Relaxed structures: AlB2N3

One point defect at a time was put into AlB2N3: B vacancy (site 1 of 4); Al vacancy (site 2 of 2); N interstitial. The perfect cell has 48 atoms. Its lattice was held, and the atoms relaxed.

AlB2N3 (Pm), relaxed in HSE06:
{"group": "Pm", "cell": {"a": 4.803, "b": 2.72, "c": 6.673, "beta": 90.47}, "sites": [["Al", "1a", 0.0098, 0, 0.9857], ["Al", "1b", 0.8277, 0.5, 0.3449], ["B", "1a", 0.3455, 0, 0.3397], ["B", "1a", 0.6495, 0, 0.6707], ["B", "1b", 0.1724, 0.5, 0.6494], ["B", "1b", 0.5046, 0.5, 0.0055], ["N", "1a", 0.0037, 0, 0.7131], ["N", "1a", 0.3617, 0, 0.0965], ["N", "1a", 0.6294, 0, 0.4444], ["N", "1b", 0.1974, 0.5, 0.4161], ["N", "1b", 0.4932, 0.5, 0.7595], ["N", "1b", 0.8053, 0.5, 0.0745]]}

A neutral B vacancy (site 1 of 4) in AlB2N3 (Pm), 48-atom cell, spin-polarized, relaxed in r2SCAN:
47
Lattice="-4.8155 -5.4606 -0.0134 -4.8155 5.4606 -0.0134 4.7966 0 -6.6791" pbc="T T T"
Al -0.031 -2.707 -6.598
Al -4.748 -0.014 -6.607
Al -0.031 -0.023 -6.598
Al 0.067 2.744 -6.593
N 2.366 -1.365 -5.081
N -2.449 1.364 -5.099
N 2.366 1.366 -5.086
N 0 -2.735 -4.773
N -2.436 -1.365 -4.832
N -4.791 -0.012 -4.797
N 0 0.005 -4.773
N 0.025 2.742 -4.783
B -1.682 -2.741 -4.464
B -1.682 0.011 -4.464
B 3.118 -0.001 -4.492
B -1.698 2.731 -4.506
B -3.995 1.354 -4.376
B 0.821 1.377 -4.363
B -4.008 -1.365 -4.324
B 0.814 -1.365 -4.342
N -6.599 0.012 -3.017
N -1.783 2.718 -3.003
N -1.783 -2.736 -2.94
N -1.783 0.006 -2.94
N -3.879 -4.068 -2.826
N -3.9 -1.365 -2.766
N -3.879 1.338 -2.826
N -3.865 4.095 -2.796
B -3.143 -5.422 -2.324
B -3.164 -2.713 -2.27
Al -5.707 -1.365 -2.29
Al -0.819 -1.365 -2.292
B -3.164 -0.018 -2.27
Al -5.639 1.354 -2.312
Al -0.823 1.376 -2.299
B -3.143 2.691 -2.324
N -7.942 0.238 -0.79
N -3.126 2.492 -0.777
N -3.089 -2.697 -0.642
N -3.089 -0.034 -0.642
N -5.802 -1.365 -0.528
N -0.915 -1.365 -0.492
N -0.921 1.336 -0.498
N -5.736 1.394 -0.511
B -2.37 1.311 -0.068
B -7.186 1.419 -0.081
B -2.381 -1.365 -0.038

A neutral B vacancy (site 1 of 4) in AlB2N3 (Pm), 48-atom cell, spin-polarized, relaxed in PBEsol (doubtful):
47
Lattice="-4.8175 -5.4497 -0.0137 -4.8175 5.4497 -0.0137 4.7981 0 -6.6751" pbc="T T T"
Al -0.029 -2.7 -6.593
Al -4.728 -0.016 -6.607
Al -0.029 -0.025 -6.593
Al 0.089 2.741 -6.593
N 2.364 -1.362 -5.083
N -2.456 1.36 -5.101
N 2.361 1.365 -5.088
N -0.004 -2.727 -4.76
N -2.446 -1.362 -4.818
N -4.798 -0.011 -4.786
N -0.004 0.002 -4.76
N 0.02 2.736 -4.772
B -1.689 -2.733 -4.467
B -1.689 0.008 -4.467
B 3.121 0 -4.5
B -1.696 2.724 -4.514
B -3.997 1.352 -4.376
B 0.821 1.373 -4.363
B -4.008 -1.362 -4.324
B 0.816 -1.362 -4.338
N -6.608 0.015 -3.026
N -1.79 2.71 -3.013
N -1.791 -2.731 -2.941
N -1.791 0.006 -2.941
N -3.873 -4.057 -2.825
N -3.897 -1.362 -2.757
N -3.873 1.332 -2.825
N -3.857 4.087 -2.792
B -3.143 -5.412 -2.315
B -3.167 -2.709 -2.266
Al -5.714 -1.362 -2.295
Al -0.814 -1.362 -2.29
B -3.167 -0.016 -2.266
Al -5.636 1.351 -2.312
Al -0.819 1.374 -2.298
B -3.143 2.687 -2.315
N -7.928 0.229 -0.793
N -3.11 2.496 -0.779
N -3.085 -2.689 -0.646
N -3.085 -0.036 -0.646
N -5.84 -1.362 -0.523
N -0.921 -1.362 -0.485
N -0.925 1.33 -0.492
N -5.743 1.394 -0.506
B -2.378 1.318 -0.068
B -7.195 1.406 -0.082
B -2.382 -1.362 -0.037

A neutral Al vacancy (site 2 of 2) in AlB2N3 (Pm), 48-atom cell, spin-polarized, relaxed in r2SCAN:
47
Lattice="-4.8155 -5.4606 -0.0134 -4.8155 5.4606 -0.0134 4.7966 0 -6.6791" pbc="T T T"
Al 0.055 -2.752 -6.609
N -1.097 -1.365 -6.621
Al -4.822 -0.002 -6.591
Al 0.055 0.022 -6.609
Al -0.006 2.732 -6.578
N -1.939 -1.365 -5.317
N 2.33 -1.365 -5.097
N -2.44 1.341 -5.105
N 2.375 1.389 -5.091
N 0.076 -2.808 -4.783
N -4.871 -0.043 -4.751
N 0.076 0.078 -4.783
N -0.056 2.773 -4.738
B -1.553 -2.784 -4.514
B 3.065 -0.035 -4.461
B -1.553 0.054 -4.514
B -1.751 2.766 -4.475
B 0.844 -1.365 -4.353
B -3.971 1.34 -4.341
B 0.845 1.39 -4.328
B -4.464 -1.365 -4.059
N -1.735 -2.772 -3.004
N -6.673 -0.084 -3.006
N -1.735 0.042 -3.004
N -1.857 2.815 -2.993
N -3.859 -4.069 -2.808
N -3.819 -1.365 -2.81
N -3.859 1.339 -2.808
N -3.923 4.095 -2.818
B -3.144 -2.718 -2.332
Al -0.858 -1.365 -2.309
B -3.144 -0.013 -2.332
Al -5.638 1.229 -2.349
Al -0.823 1.502 -2.335
B -3.178 2.769 -2.312
B -3.178 5.422 -2.312
N -3.075 -2.726 -0.678
N -7.931 -0.016 -0.688
N -3.075 -0.004 -0.678
N -3.116 2.746 -0.675
N -0.953 -1.365 -0.5
N -5.756 1.344 -0.54
N -0.941 1.386 -0.527
B -7.318 -1.365 -0.2
B -2.397 -1.365 -0.062
B -7.196 1.355 -0.07
B -2.381 1.376 -0.056

A neutral Al vacancy (site 2 of 2) in AlB2N3 (Pm), 48-atom cell, spin-polarized, relaxed in PBEsol:
47
Lattice="-4.8175 -5.4497 -0.0137 -4.8175 5.4497 -0.0137 4.7981 0 -6.6751" pbc="T T T"
Al 0.061 -2.745 -6.607
N -1.104 -1.362 -6.599
Al -4.819 0.001 -6.584
Al 0.061 0.02 -6.607
Al -0.001 2.724 -6.57
N -1.934 -1.362 -5.318
N 2.326 -1.362 -5.101
N -2.446 1.337 -5.106
N 2.372 1.387 -5.092
N 0.074 -2.799 -4.772
N 0.074 0.075 -4.772
N -4.876 -0.036 -4.737
N -0.059 2.761 -4.723
B -1.557 -2.777 -4.518
B 3.063 -0.032 -4.465
B -1.557 0.052 -4.518
B -1.754 2.757 -4.479
B 0.84 -1.362 -4.352
B -3.972 1.336 -4.34
B 0.845 1.389 -4.327
B -4.474 -1.362 -4.048
N -1.743 -2.767 -3.008
N -6.678 -0.094 -3.01
N -1.743 0.042 -3.008
N -1.86 2.819 -2.997
N -3.851 -4.065 -2.804
N -3.82 -1.362 -2.8
N -3.851 1.34 -2.804
N -3.918 4.087 -2.814
Al -5.637 1.22 -2.355
B -3.142 -2.715 -2.325
Al -0.855 -1.362 -2.306
B -3.142 -0.01 -2.325
Al -0.82 1.505 -2.341
B -3.18 2.761 -2.311
B -3.18 5.414 -2.311
N -3.067 -2.722 -0.683
N -7.928 -0.012 -0.693
N -3.067 -0.003 -0.683
N -3.111 2.737 -0.679
N -0.957 -1.362 -0.494
N -5.764 1.34 -0.541
N -0.946 1.385 -0.528
B -7.328 -1.362 -0.199
B -2.401 -1.362 -0.06
B -7.204 1.35 -0.072
B -2.387 1.375 -0.059

A neutral Al vacancy (site 2 of 2) in AlB2N3 (Pm), 48-atom cell, spin-polarized, relaxed in HSE06:
47
Lattice="-4.8034 -5.441 -0.0194 -4.8034 5.441 -0.0194 4.7761 0 -6.654" pbc="T T T"
Al 0.05 -2.741 -6.589
N -1.107 -1.36 -6.583
Al -4.818 0 -6.577
Al 0.05 0.021 -6.589
Al -0.014 2.721 -6.558
N -1.929 -1.36 -5.309
N 2.316 -1.36 -5.085
N -2.441 1.338 -5.093
N 2.362 1.382 -5.074
N 0.07 -2.796 -4.765
N 0.07 0.075 -4.765
N -4.868 -0.038 -4.737
N -0.065 2.759 -4.718
B -1.554 -2.773 -4.507
B 3.05 -0.035 -4.453
B -1.554 0.052 -4.507
B -1.753 2.755 -4.473
B 0.835 -1.36 -4.341
B -3.962 1.336 -4.335
B 0.841 1.385 -4.316
B -4.466 -1.36 -4.045
N -1.738 -2.766 -3
N -6.66 -0.102 -3.008
N -1.738 0.045 -3
N -1.856 2.823 -2.989
N -3.847 -4.06 -2.802
N -3.814 -1.36 -2.802
N -3.847 1.339 -2.802
N -3.917 4.081 -2.812
Al -5.627 1.217 -2.356
B -3.138 -2.71 -2.328
Al -0.863 -1.36 -2.305
B -3.138 -0.01 -2.328
Al -0.824 1.503 -2.337
B -3.178 2.759 -2.309
B -3.178 5.403 -2.309
N -3.063 -2.717 -0.682
N -7.908 -0.014 -0.696
N -3.063 -0.003 -0.682
N -3.104 2.734 -0.677
N -0.952 -1.36 -0.498
N -5.743 1.337 -0.548
N -0.94 1.384 -0.529
B -7.3 -1.36 -0.207
B -2.393 -1.36 -0.064
B -7.181 1.349 -0.08
B -2.377 1.371 -0.061

A neutral N interstitial in AlB2N3 (Pm), 48-atom cell, spin-polarized, relaxed in r2SCAN:
49
Lattice="-4.8155 -5.4606 -0.0134 -4.8155 5.4606 -0.0134 4.7966 0 -6.6791" pbc="T T T"
Al 0.076 -2.787 -6.621
Al -4.88 0.018 -6.565
Al 0.014 0.011 -6.588
B -2.272 1.697 -6.604
Al 0.07 2.786 -6.585
N -2.44 -1.347 -5.109
N 2.382 -1.313 -5.065
N 2.367 1.385 -5.062
N -2.351 1.5 -4.988
N 0.022 -2.739 -4.805
N -4.796 0.01 -4.757
N 0.016 0.022 -4.774
N 0.035 2.765 -4.757
B -1.685 -2.717 -4.498
B -1.643 0.047 -4.482
B 3.127 0.017 -4.465
B 0.831 -1.379 -4.386
B -3.977 -1.342 -4.353
B -1.644 2.785 -4.431
B -3.988 1.398 -4.34
B 0.844 1.385 -4.328
N -1.763 -2.709 -2.979
N -6.586 -0.001 -2.986
N -1.768 0.014 -2.972
N -1.755 2.762 -2.93
N -3.873 4.048 -2.877
N -3.852 -4.107 -2.767
N -3.844 -1.347 -2.794
N -3.866 1.371 -2.793
B -3.155 5.348 -2.384
B -3.113 -2.68 -2.27
Al -5.61 -1.345 -2.299
Al -0.808 -1.347 -2.3
B -3.14 0.017 -2.282
Al -5.652 1.38 -2.311
Al -0.815 1.374 -2.3
B -3.139 2.705 -2.296
N -8.014 -0.415 -0.86
N -3.061 2.67 -0.657
N -3.027 -2.544 -0.635
N -3.088 0.039 -0.648
N -5.716 -1.388 -0.499
N -0.949 -1.345 -0.495
N -5.718 1.42 -0.502
N -0.981 1.372 -0.515
N -8.074 0.747 -0.179
B -7.166 -1.506 -0.094
B -2.405 1.362 -0.067
B -2.383 -1.271 -0.049

A neutral N interstitial in AlB2N3 (Pm), 48-atom cell, spin-polarized, relaxed in PBEsol:
49
Lattice="-4.8175 -5.4497 -0.0137 -4.8175 5.4497 -0.0137 4.7981 0 -6.6751" pbc="T T T"
Al 0.083 -2.791 -6.619
Al -4.884 0.017 -6.554
Al 0.016 0.009 -6.582
B -2.276 1.702 -6.603
Al 0.075 2.78 -6.58
N -2.445 -1.344 -5.111
N 2.38 -1.31 -5.066
N 2.365 1.382 -5.065
N -2.357 1.495 -4.986
N 0.019 -2.733 -4.794
N 0.015 0.022 -4.761
N -4.8 0.01 -4.74
N 0.032 2.758 -4.744
B -1.683 -2.711 -4.504
B -1.649 0.046 -4.487
B 3.129 0.019 -4.469
B 0.829 -1.376 -4.385
B -1.643 2.786 -4.435
B -3.978 -1.34 -4.349
B -3.985 1.394 -4.339
B 0.844 1.381 -4.325
N -1.768 -2.703 -2.986
N -6.593 0 -2.993
N -1.776 0.013 -2.978
N -1.761 2.758 -2.935
N -3.866 4.037 -2.874
N -3.842 -4.099 -2.763
N -3.837 -1.346 -2.79
N -3.858 1.368 -2.79
B -3.156 5.343 -2.384
B -3.113 -2.678 -2.267
Al -5.608 -1.341 -2.297
Al -0.804 -1.343 -2.299
B -3.141 0.017 -2.278
Al -5.648 1.378 -2.314
Al -0.811 1.371 -2.302
B -3.14 2.702 -2.292
N -8.014 -0.409 -0.862
N -3.087 0.039 -0.651
N -3.059 2.664 -0.662
N -3.022 -2.536 -0.642
N -5.725 -1.391 -0.493
N -0.958 -1.345 -0.49
N -5.726 1.415 -0.501
N -0.992 1.367 -0.513
N -8.08 0.748 -0.177
B -7.174 -1.505 -0.089
B -2.413 1.358 -0.063
B -2.39 -1.264 -0.044

A neutral N interstitial in AlB2N3 (Pm), 48-atom cell, spin-polarized, relaxed in HSE06:
49
Lattice="-4.8034 -5.441 -0.0194 -4.8034 5.441 -0.0194 4.7761 0 -6.654" pbc="T T T"
Al 0.068 -2.778 -6.601
Al 0.007 0.012 -6.568
B -2.276 1.696 -6.584
Al 0.064 2.777 -6.565
Al -4.88 0.017 -6.549
N -2.441 -1.342 -5.098
N 2.369 -1.309 -5.049
N 2.355 1.379 -5.047
N -2.356 1.493 -4.98
N 0.014 -2.728 -4.786
N 0.01 0.022 -4.755
N -4.79 0.01 -4.744
N 0.029 2.754 -4.738
B -1.684 -2.707 -4.492
B -1.647 0.046 -4.476
B 3.115 0.018 -4.452
B 0.825 -1.374 -4.373
B -1.646 2.777 -4.424
B -3.968 -1.338 -4.345
B -3.976 1.393 -4.335
B 0.839 1.379 -4.315
N -1.765 -2.7 -2.977
N -6.576 0 -2.989
N -1.771 0.014 -2.97
N -1.757 2.753 -2.927
N -3.864 4.032 -2.872
N -3.841 -4.092 -2.762
N -3.834 -1.343 -2.789
N -3.855 1.366 -2.789
B -3.153 5.33 -2.382
B -3.109 -2.673 -2.267
Al -5.599 -1.339 -2.301
Al -0.81 -1.342 -2.296
B -3.136 0.017 -2.278
Al -5.639 1.376 -2.314
Al -0.817 1.37 -2.298
B -3.135 2.697 -2.292
N -7.994 -0.413 -0.865
N -3.078 0.039 -0.651
N -3.051 2.66 -0.66
N -3.017 -2.537 -0.637
N -5.704 -1.383 -0.503
N -0.95 -1.342 -0.494
N -5.706 1.416 -0.507
N -0.981 1.367 -0.515
N -8.053 0.741 -0.194
B -7.149 -1.502 -0.1
B -2.401 1.357 -0.067
B -2.381 -1.266 -0.05
